Computed properties of ZrNb3WN5 (Imm2)

This crystal was derived from TiNb3CrN5 (Imm2; itself made from NbN by substitution) by replacing Ti by Zr, then replacing Cr by W.

Method
PBEsol: plane-wave DFT (VASP), gave the structure
PET-OMat-S: machine-learned potential, relaxed for itself

Computing times, on virtual CPUs of a shared AMD EPYC server
Method | k-points | One run
PBEsol (VASP) | 9×9×9 | not given
r2SCAN (Quantum ESPRESSO) | 9×9×9 | 17 min on 16 CPUs
TM (VASP) | 9×9×9 | not given
HSE06 (VASP) | 5×5×5 | not given
PET-OMat-S | n/a | 1.2 s on 1 CPU
One run is the wall time to compute the 10-atom cell from scratch, at fixed geometry with those k-points, plus any analysis of its bands, orbitals and charges, which differs between methods.

A machine-learned potential finds that this structure, once disturbed, distorts and gains at least 52 meV per atom. The density of states is a broadened average over interpolated bands, and can be 20% or more from the value at the Fermi level itself.

Structure
The crystal is orthorhombic (Imm2). Its primitive cell in POSCAR format:
ZrNb3WN5
1.0
-3.0733 0 0
0 4.3452 0
1.5366 -2.1726 -7.9949
N Zr W Nb
5 1 1 3
Direct
0.9979 0.9979 0.9959
0.6116 0.6116 0.2231
0.1898 0.1898 0.3795
0.8029 0.8029 0.6058
0.3978 0.3978 0.7956
0.4015 0.9015 0.8029
0.2118 0.7118 0.4236
0.0063 0.5063 0.0125
0.5908 0.0908 0.1816
0.7897 0.2897 0.5793

Properties
Property | PBEsol | PET-OMat-S
Formation energy (eV/atom) | −1.141 | −0.920
Volume per atom (Å³) | 10.68 | 11.11
Density of states at E_F (states/eV per atom) | 0.32 | n/a

It has no band gap in PBEsol, and the states at the Fermi level are mainly Nb d and W d.

Stability
At 0 K, PET-OMat-S finds it unstable, with imaginary vibration at the zone centre (down to 155i cm⁻¹).